Relaxed structures: Ga3PAs2

In Ga3PAs2, one As atom in 8 (site 3 of 3) was replaced by Si or S. All runs used one cell of 24 atoms, in which the atoms and the lattice relaxed.

Ga3PAs2 (Pmm2), relaxed in revPBE (GPAW):
{"group": "Pmm2", "cell": {"a": 4.052, "b": 12.157, "c": 5.719}, "sites": [["As", "1a", 0, 0, 0.2492], ["As", "1d", 0.5, 0.5, 0.7488], ["As", "2h", 0.5, 0.1697, 0.7498], ["Ga", "1b", 0, 0.5, 0.0055], ["Ga", "1c", 0.5, 0, 0.5038], ["Ga", "2g", 0, 0.1724, 0.0045], ["Ga", "2h", 0.5, 0.3346, 0.4886], ["P", "2g", 0, 0.3358, 0.2495]]}

Ga3PAs2 (Pmm2), relaxed in LDA (CP2K):
{"group": "Pmm2", "cell": {"a": 3.924, "b": 11.775, "c": 5.538}, "sites": [["As", "1a", 0, 0, 0.2492], ["As", "1d", 0.5, 0.5, 0.7486], ["As", "2h", 0.5, 0.1698, 0.7498], ["Ga", "1b", 0, 0.5, 0.0057], ["Ga", "1c", 0.5, 0, 0.5043], ["Ga", "2g", 0, 0.1726, 0.0049], ["Ga", "2h", 0.5, 0.3346, 0.4879], ["P", "2g", 0, 0.3359, 0.2495]]}

Si substituting for As (site 3 of 3) in Ga3PAs2 (Pmm2), 1 in 8, relaxed in PBEsol (VASP):
{"group": "Amm2", "cell": {"a": 11.871, "b": 7.877, "c": 11.098}, "sites": [["As", "2a", 0, 0, 0.3746], ["As", "4e", 0.5, 0.2499, 0.1265], ["As", "8f", 0.169, 0.2474, 0.1255], ["Ga", "2b", 0.5, 0, 0.4963], ["Ga", "2b", 0.5, 0, 0.9963], ["Ga", "4c", 0.1682, 0, 0.9918], ["Ga", "4c", 0.1714, 0, 0.4986], ["Ga", "4d", 0, 0.2444, 0.7499], ["Ga", "8f", 0.3336, 0.2496, 0.7559], ["P", "4c", 0.3352, 0, 0.376], ["P", "4c", 0.3359, 0, 0.8768], ["Si", "2a", 0, 0, 0.8758]]}

Si substituting for As (site 3 of 3) in Ga3PAs2 (Pmm2), 1 in 8, relaxed in LDA (CP2K):
{"group": "Amm2", "cell": {"a": 11.797, "b": 7.831, "c": 11.04}, "sites": [["As", "2a", 0, 0, 0.3745], ["As", "4e", 0.5, 0.2499, 0.1265], ["As", "8f", 0.1689, 0.2476, 0.1255], ["Ga", "2b", 0.5, 0, 0.4964], ["Ga", "2b", 0.5, 0, 0.9963], ["Ga", "4c", 0.1679, 0, 0.9921], ["Ga", "4c", 0.1714, 0, 0.4986], ["Ga", "4d", 0, 0.2441, 0.7501], ["Ga", "8f", 0.3336, 0.2496, 0.7557], ["P", "4c", 0.3352, 0, 0.376], ["P", "4c", 0.3357, 0, 0.8768], ["Si", "2a", 0, 0, 0.8759]]}

S substituting for As (site 3 of 3) in Ga3PAs2 (Pmm2), 1 in 8, relaxed in PBEsol (VASP):
{"group": "Amm2", "cell": {"a": 11.965, "b": 7.878, "c": 11.147}, "sites": [["As", "2a", 0, 0, 0.3791], ["As", "4e", 0.5, 0.2493, 0.1254], ["As", "8f", 0.169, 0.2486, 0.6261], ["Ga", "2b", 0.5, 0, 0.497], ["Ga", "2b", 0.5, 0, 0.995], ["Ga", "4c", 0.1737, 0, 0.9974], ["Ga", "4c", 0.1744, 0, 0.4966], ["Ga", "4d", 0, 0.2484, 0.2477], ["Ga", "8f", 0.3354, 0.249, 0.2554], ["P", "4c", 0.3352, 0, 0.8745], ["P", "4c", 0.3365, 0, 0.3756], ["S", "2a", 0, 0, 0.8764]]}

S substituting for As (site 3 of 3) in Ga3PAs2 (Pmm2), 1 in 8, relaxed in revPBE (GPAW):
{"group": "Amm2", "cell": {"a": 12.265, "b": 8.086, "c": 11.452}, "sites": [["As", "2a", 0, 0, 0.3787], ["As", "4e", 0.5, 0.2494, 0.1255], ["As", "8f", 0.169, 0.2485, 0.626], ["Ga", "2b", 0.5, 0, 0.4973], ["Ga", "2b", 0.5, 0, 0.9958], ["Ga", "4c", 0.1737, 0, 0.9981], ["Ga", "4c", 0.174, 0, 0.4967], ["Ga", "4d", 0, 0.248, 0.2474], ["Ga", "8f", 0.3355, 0.2492, 0.255], ["P", "4c", 0.3351, 0, 0.8746], ["P", "4c", 0.3364, 0, 0.3755], ["S", "2a", 0, 0, 0.8765]]}

S substituting for As (site 3 of 3) in Ga3PAs2 (Pmm2), 1 in 8, relaxed in LDA (CP2K):
{"group": "Amm2", "cell": {"a": 11.885, "b": 7.825, "c": 11.071}, "sites": [["As", "2a", 0, 0, 0.379], ["As", "4e", 0.5, 0.2494, 0.1255], ["As", "8f", 0.1689, 0.2487, 0.626], ["Ga", "2b", 0.5, 0, 0.4971], ["Ga", "2b", 0.5, 0, 0.9953], ["Ga", "4c", 0.1733, 0, 0.9972], ["Ga", "4c", 0.1742, 0, 0.4967], ["Ga", "4d", 0, 0.2487, 0.2478], ["Ga", "8f", 0.3352, 0.2491, 0.2553], ["P", "4c", 0.3352, 0, 0.8747], ["P", "4c", 0.3365, 0, 0.3756], ["S", "2a", 0, 0, 0.8765]]}
